Computed properties of InBPBi (Pmm2)

This crystal was built from InAlPSb (Pmm2; itself made from InAlSb2 by substitution) by replacing Sb by Bi, then replacing Al by B.

How was it computed?
The geometry is from PBE (Quantum ESPRESSO, 80 Ry cutoff) under symmetry constraints. Values from the machine-learned potential MACE-MPA-0 follow a separate relaxation.

Computing times, on virtual CPUs of a shared server
Method | k-points | One run
PBE (Quantum ESPRESSO) | 8×8×6 | 84 s on 6 CPUs
revTPSS (VASP) | 8×8×6 | not given
HSE06 (VASP) | 5×5×3 | not given
MACE-MPA-0 | n/a | under 1 s on 1 CPU
One run is the wall time to compute the 4-atom cell from scratch, at fixed geometry with those k-points, plus any analysis of its bands, orbitals and charges, which differs between methods.

The cell's proportions changed by 45% as it relaxed. A machine-learned potential finds that this structure, once disturbed, distorts and gains at least 40 meV per atom. The density of states is a broadened average over interpolated bands, and can be 20% or more from the value at the Fermi level itself. The formation energy's elemental references include orthorhombic P. The Fermi velocity is from interpolated bands, which at times puts it 10 to 20% too low.

Where are the atoms?
Orthorhombic, Pmm2 (No. 25), with a = 3.288 Å, b = 4.134 Å, c = 6.889 Å
B 1a (0, 0, 0.955)
P 1c (1/2, 0, 0.810)
In 1d (1/2, 1/2, 0.571)
Bi 1b (0, 1/2, 0.164)

What does the calculation predict?
Property | PBE | MACE-MPA-0
Formation energy (eV/atom) | 0.214 | 0.139
Volume per atom (Å³) | 23.41 | 23.43
Density of states at E_F (states/eV per atom) | 0.48 | n/a
Mean Fermi velocity (10⁵ m/s) | 6.7 | n/a

It has no band gap in PBE.

What is known of its stability?
At 0 K, MACE-MPA-0 finds almost no stiffness against one strain. In PBE it is unstable against its elements.